Relaxed structures: HfIrRhNi

In HfIrRhNi, every Hf atom was replaced by Zr or Ta. Each began in the structure of HfIrRhNi, and the atoms and the lattice relaxed within its symmetry.

HfIrRhNi (Pmmm), relaxed in LDA (VASP):
{"group": "Pmmm", "cell": {"a": 3.738, "b": 3.836, "c": 3.874}, "sites": [["Hf", "1a", 0, 0, 0], ["Ir", "1d", 0.5, 0, 0.5], ["Ni", "1g", 0, 0.5, 0.5], ["Rh", "1f", 0.5, 0.5, 0]]}

HfIrRhNi (Pmmm), relaxed in mBEEF (VASP):
{"group": "Pmmm", "cell": {"a": 3.725, "b": 3.87, "c": 3.881}, "sites": [["Hf", "1a", 0, 0, 0], ["Ir", "1d", 0.5, 0, 0.5], ["Ni", "1g", 0, 0.5, 0.5], ["Rh", "1f", 0.5, 0.5, 0]]}

ZrIrRhNi (Pmmm), relaxed in PBEsol (our DFT code):
{"group": "Pmmm", "cell": {"a": 3.782, "b": 3.873, "c": 3.913}, "sites": [["Ir", "1d", 0.5, 0, 0.5], ["Ni", "1g", 0, 0.5, 0.5], ["Rh", "1f", 0.5, 0.5, 0], ["Zr", "1a", 0, 0, 0]]}

ZrIrRhNi (Pmmm), relaxed in LDA (VASP):
{"group": "Pmmm", "cell": {"a": 3.767, "b": 3.843, "c": 3.891}, "sites": [["Ir", "1d", 0.5, 0, 0.5], ["Ni", "1g", 0, 0.5, 0.5], ["Rh", "1f", 0.5, 0.5, 0], ["Zr", "1a", 0, 0, 0]]}

ZrIrRhNi (Pmmm), relaxed in r2SCAN+rVV10 (VASP):
{"group": "Pmmm", "cell": {"a": 3.778, "b": 3.903, "c": 3.94}, "sites": [["Ir", "1d", 0.5, 0, 0.5], ["Ni", "1g", 0, 0.5, 0.5], ["Rh", "1f", 0.5, 0.5, 0], ["Zr", "1a", 0, 0, 0]]}

ZrIrRhNi (Pmmm), relaxed in mBEEF (VASP):
{"group": "Pmmm", "cell": {"a": 3.769, "b": 3.883, "c": 3.905}, "sites": [["Ir", "1d", 0.5, 0, 0.5], ["Ni", "1g", 0, 0.5, 0.5], ["Rh", "1f", 0.5, 0.5, 0], ["Zr", "1a", 0, 0, 0]]}

TaIrRhNi (Pmmm), relaxed in PBEsol (our DFT code):
{"group": "Pmmm", "cell": {"a": 3.696, "b": 3.84, "c": 3.859}, "sites": [["Ir", "1d", 0.5, 0, 0.5], ["Ni", "1g", 0, 0.5, 0.5], ["Rh", "1f", 0.5, 0.5, 0], ["Ta", "1a", 0, 0, 0]]}

TaIrRhNi (Pmmm), relaxed in LDA (VASP):
{"group": "Pmmm", "cell": {"a": 3.681, "b": 3.817, "c": 3.84}, "sites": [["Ir", "1d", 0.5, 0, 0.5], ["Ni", "1g", 0, 0.5, 0.5], ["Rh", "1f", 0.5, 0.5, 0], ["Ta", "1a", 0, 0, 0]]}

TaIrRhNi (Pmmm), relaxed in r2SCAN+rVV10 (VASP):
{"group": "Pmmm", "cell": {"a": 3.694, "b": 3.862, "c": 3.882}, "sites": [["Ir", "1d", 0.5, 0, 0.5], ["Ni", "1g", 0, 0.5, 0.5], ["Rh", "1f", 0.5, 0.5, 0], ["Ta", "1a", 0, 0, 0]]}

TaIrRhNi (Pmmm), relaxed in mBEEF (VASP):
{"group": "Pmmm", "cell": {"a": 3.665, "b": 3.832, "c": 3.844}, "sites": [["Ir", "1d", 0.5, 0, 0.5], ["Ni", "1g", 0, 0.5, 0.5], ["Rh", "1f", 0.5, 0.5, 0], ["Ta", "1a", 0, 0, 0]]}

TaIrRhNi (Pmmm), held on the lattice of HfIrRhNi, spin-polarized, relaxed in r2SCAN (our DFT code):
{"group": "Pmmm", "cell": {"a": 3.757, "b": 3.904, "c": 3.93}, "sites": [["Ir", "1d", 0.5, 0, 0.5], ["Ni", "1g", 0, 0.5, 0.5], ["Rh", "1f", 0.5, 0.5, 0], ["Ta", "1a", 0, 0, 0]]}

TaIrRhNi (Pmmm), held on the lattice of HfIrRhNi, spin-polarized, relaxed in PBEsol (our DFT code):
{"group": "Pmmm", "cell": {"a": 3.765, "b": 3.869, "c": 3.899}, "sites": [["Ir", "1d", 0.5, 0, 0.5], ["Ni", "1g", 0, 0.5, 0.5], ["Rh", "1f", 0.5, 0.5, 0], ["Ta", "1a", 0, 0, 0]]}

TaIrRhNi (Pmmm), held on the lattice of HfIrRhNi, spin-polarized, relaxed in LDA (VASP):
{"group": "Pmmm", "cell": {"a": 3.738, "b": 3.837, "c": 3.874}, "sites": [["Ir", "1d", 0.5, 0, 0.5], ["Ni", "1g", 0, 0.5, 0.5], ["Rh", "1f", 0.5, 0.5, 0], ["Ta", "1a", 0, 0, 0]]}

TaIrRhNi (Pmmm), held on the lattice of HfIrRhNi, spin-polarized, relaxed in r2SCAN+rVV10 (VASP):
{"group": "Pmmm", "cell": {"a": 3.744, "b": 3.896, "c": 3.92}, "sites": [["Ir", "1d", 0.5, 0, 0.5], ["Ni", "1g", 0, 0.5, 0.5], ["Rh", "1f", 0.5, 0.5, 0], ["Ta", "1a", 0, 0, 0]]}

TaIrRhNi (Pmmm), held on the lattice of HfIrRhNi, spin-polarized, relaxed in mBEEF (VASP):
{"group": "Pmmm", "cell": {"a": 3.725, "b": 3.87, "c": 3.881}, "sites": [["Ir", "1d", 0.5, 0, 0.5], ["Ni", "1g", 0, 0.5, 0.5], ["Rh", "1f", 0.5, 0.5, 0], ["Ta", "1a", 0, 0, 0]]}
